Relaxed structures: V3Ge

Shear strain was applied to V3Ge between [110] and [001]. The strain is the decrease of the right angle between them, in hundredths of a radian. Only the atoms relaxed in the strained cells.

V3Ge (Pm-3n), relaxed in r2SCAN+D3(BJ)-ATM:
{"group": "Pm-3n", "cell": {"a": 4.72}, "sites": [["Ge", "2a", 0, 0, 0], ["V", "6c", 0, 0.5, 0.25]]}

V3Ge (Pm-3n), relaxed in HISS:
{"group": "Pm-3n", "cell": {"a": 4.701}, "sites": [["Ge", "2a", 0, 0, 0], ["V", "6c", 0, 0.5, 0.25]]}

V3Ge (Pm-3n), +1.8% shear strain between [110] and [001], relaxed in r2SCAN:
{"group": "C2/c", "cell": {"a": 6.699, "b": 6.698, "c": 4.737, "beta": 91.03}, "sites": [["Ge", "4d", 0.25, 0.25, 0.5], ["V", "4e", 0, 0.0032, 0.75], ["V", "8f", 0.125, 0.3751, 0.9967]]}

V3Ge (Pm-3n), +1.8% shear strain between [110] and [001], relaxed in r2SCAN+D3(BJ)-ATM:
{"group": "C2/c", "cell": {"a": 6.676, "b": 6.676, "c": 4.721, "beta": 91.03}, "sites": [["Ge", "4d", 0.25, 0.25, 0.5], ["V", "4e", 0, 0.0032, 0.75], ["V", "8f", 0.125, 0.3751, 0.9967]]}

V3Ge (Pm-3n), +3.6% shear strain between [110] and [001], relaxed in r2SCAN:
{"group": "C2/c", "cell": {"a": 6.699, "b": 6.698, "c": 4.737, "beta": 92.06}, "sites": [["Ge", "4d", 0.25, 0.25, 0.5], ["V", "4e", 0, 0.0054, 0.75], ["V", "8f", 0.125, 0.3754, 0.9943]]}

V3Ge (Pm-3n), +3.6% shear strain between [110] and [001], relaxed in PBEsol:
{"group": "C2/c", "cell": {"a": 6.655, "b": 6.654, "c": 4.706, "beta": 92.06}, "sites": [["Ge", "4d", 0.25, 0.25, 0.5], ["V", "4e", 0, 0.0058, 0.75], ["V", "8f", 0.1246, 0.3753, 0.9937]]}

V3Ge (Pm-3n), +3.6% shear strain between [110] and [001], relaxed in r2SCAN+D3(BJ)-ATM:
{"group": "C2/c", "cell": {"a": 6.677, "b": 6.676, "c": 4.721, "beta": 92.06}, "sites": [["Ge", "4d", 0.25, 0.25, 0.5], ["V", "4e", 0, 0.0054, 0.75], ["V", "8f", 0.125, 0.3754, 0.9943]]}

V3Ge (Pm-3n), +3.6% shear strain between [110] and [001], relaxed in HSE06:
{"group": "C2/c", "cell": {"a": 6.673, "b": 6.672, "c": 4.718, "beta": 92.06}, "sites": [["Ge", "4d", 0.25, 0.25, 0.5], ["V", "4e", 0, 0.0045, 0.75], ["V", "8f", 0.1237, 0.3756, 0.9948]]}

V3Ge (Pm-3n), +3.6% shear strain between [110] and [001], relaxed in HISS:
{"group": "C2/c", "cell": {"a": 6.649, "b": 6.648, "c": 4.701, "beta": 92.06}, "sites": [["Ge", "4d", 0.25, 0.25, 0.5], ["V", "4e", 0, 0.0043, 0.75], ["V", "8f", 0.1246, 0.3752, 0.995]]}

V3Ge (Pm-3n), +5.4% shear strain between [110] and [001], relaxed in r2SCAN:
{"group": "C2/c", "cell": {"a": 6.701, "b": 6.698, "c": 4.738, "beta": 93.09}, "sites": [["Ge", "4d", 0.25, 0.25, 0.5], ["V", "4e", 0, 0.0069, 0.75], ["V", "8f", 0.1246, 0.3758, 0.9925]]}

V3Ge (Pm-3n), +5.4% shear strain between [110] and [001], relaxed in PBEsol:
{"group": "C2/c", "cell": {"a": 6.656, "b": 6.654, "c": 4.707, "beta": 93.09}, "sites": [["Ge", "4d", 0.25, 0.25, 0.5], ["V", "4e", 0, 0.0073, 0.75], ["V", "8f", 0.1243, 0.3755, 0.9918]]}

V3Ge (Pm-3n), +5.4% shear strain between [110] and [001], relaxed in r2SCAN+D3(BJ)-ATM:
{"group": "C2/c", "cell": {"a": 6.678, "b": 6.676, "c": 4.722, "beta": 93.09}, "sites": [["Ge", "4d", 0.25, 0.25, 0.5], ["V", "4e", 0, 0.0069, 0.75], ["V", "8f", 0.1247, 0.3758, 0.9925]]}

V3Ge (Pm-3n), +5.4% shear strain between [110] and [001], relaxed in HSE06:
{"group": "C2/c", "cell": {"a": 6.674, "b": 6.672, "c": 4.719, "beta": 93.09}, "sites": [["Ge", "4d", 0.25, 0.25, 0.5], ["V", "4e", 0, 0.003, 0.75], ["V", "8f", 0.122, 0.3752, 0.9898]]}

V3Ge (Pm-3n), +5.4% shear strain between [110] and [001], relaxed in HISS:
{"group": "C2/c", "cell": {"a": 6.65, "b": 6.648, "c": 4.702, "beta": 93.09}, "sites": [["Ge", "4d", 0.25, 0.25, 0.5], ["V", "4e", 0, 0.0017, 0.75], ["V", "8f", 0.1213, 0.3749, 0.988]]}
